Crystal record: Ca5Cr2BiO10 (I4/mmm)

The starting structure is that of Sr5Ni2BiO10 (I4/mmm), with Ni replaced by Cr, and Sr replaced by Ca.

VASP relaxed the atoms and the lattice in PBE+U, with PBE PAW potentials (O, Ca_pv, Cr_pv, Bi), a 520 eV cutoff, Gaussian smearing of 0.05 eV, U = 3.7 eV on Cr d and 4×4×4 k-points along the computed cell's own vectors. r2SCAN was run once at that geometry, with no U, from the same starting spins. Its potential for Cr has the 3p shell in the core. The spins are collinear and spin–orbit coupling is left out, so no moment has an orbital part. An atom's moment is the part within a sphere round it, so the atoms' moments needn't add up to the cell's. In a test, such moments on V to Ni lay typically 0.2 to 0.4 μB from measured ordered moments. In a test, a search of spin orders like the one below ended with antiparallel spins for three in four known antiferromagnets, and with parallel ones for seven in eight ferromagnets.

Computing times, on virtual CPUs of a shared server
Method | k-points | Work | Runs | Total CPU time
PBE+U (VASP) | 4×4×4 | 1 cell of 18 atoms, relaxed | 6 | 75 min
r2SCAN (VASP) | 4×4×4 | 1 cell of 18 atoms, fixed geometry | 1 | 23 min
A total includes any relaxation, mostly from another method's geometry, and further runs for band edges, spin states, other properties or references, whose cells and meshes can differ.

A machine-learned potential finds that the relaxed structure, once disturbed, distorts and gains about 40 meV per atom or more. In a metal, r2SCAN tends to overstate moments. The PBE+U formation energy is against the pure elements, each relaxed by the same method but with no U on Cr. It includes the fitted corrections of Wang et al. (2021) that the Materials Project uses: −0.687 eV for each O and −1.999 eV for each Cr. In a test on known compounds, such values lay typically 0.05 eV per atom from measured enthalpies, and over 0.18 in one case of ten. It doesn't show whether the crystal is stable against other compounds.

The crystal is tetragonal (I4/mmm). Its 18-atom cell in fractional coordinates:
a, b, c = 5.26, 5.26, 9.355 Å; α, β, γ = 106.33°, 73.67°, 90°
O 0.5 0 0.5
O 0 0.5 0.5
O 0.5 0.5 0.5
O 0 0 0.5
O 0.8701 0.1299 0.2598
O 0.1299 0.8701 0.7402
O 0.3691 0.6309 0.2618
O 0.6309 0.3691 0.7382
O 0 0.5 0
O 0.5 0 0
Ca 0 0 0
Ca 0.3526 0.1474 0.2948
Ca 0.8526 0.6474 0.2948
Ca 0.6474 0.8526 0.7052
Ca 0.1474 0.3526 0.7052
Cr 0.2476 0.7524 0.5049
Cr 0.7524 0.2476 0.4951
Bi 0.5 0.5 0

Spin moments in μB, in the same order of atoms:
PBE+U: 0.00 0.00 0.00 0.00 0.02 −0.02 −0.01 0.01 0.00 0.00 0.00 0.00 0.00 0.00 0.00 2.45 −2.45 0.00
r2SCAN: 0.00 0.00 0.00 0.00 0.01 −0.01 −0.01 0.01 0.00 0.00 0.00 0.00 0.00 0.00 0.00 2.28 −2.27 0.00

Net spin moment of the 18-atom cell: PBE+U gives 0.00 μB, r2SCAN gives 0.02 μB
Formation energy: PBE+U gives −2.708 eV/atom
Volume: PBE+U gives 13.19 Å³ per atom

In PBE+U the state given has antiparallel spins that cancel, and no gap or one of under 0.1 eV. Its spins started with sizes of 4 μB on Cr. The crystal was first relaxed from a start with parallel spins, and one other pattern of signs was then tried at that geometry. That lay 30 meV per atom of Cr below the first state, so it was relaxed in its turn and is the one given. The first had parallel spins, with a net moment of 5.00 μB for this cell. An order that wasn't tried may lie lower. The relaxation kept the symmetry of the atoms and their starting spins. Any distortions of under 0.02 Å were then averaged out.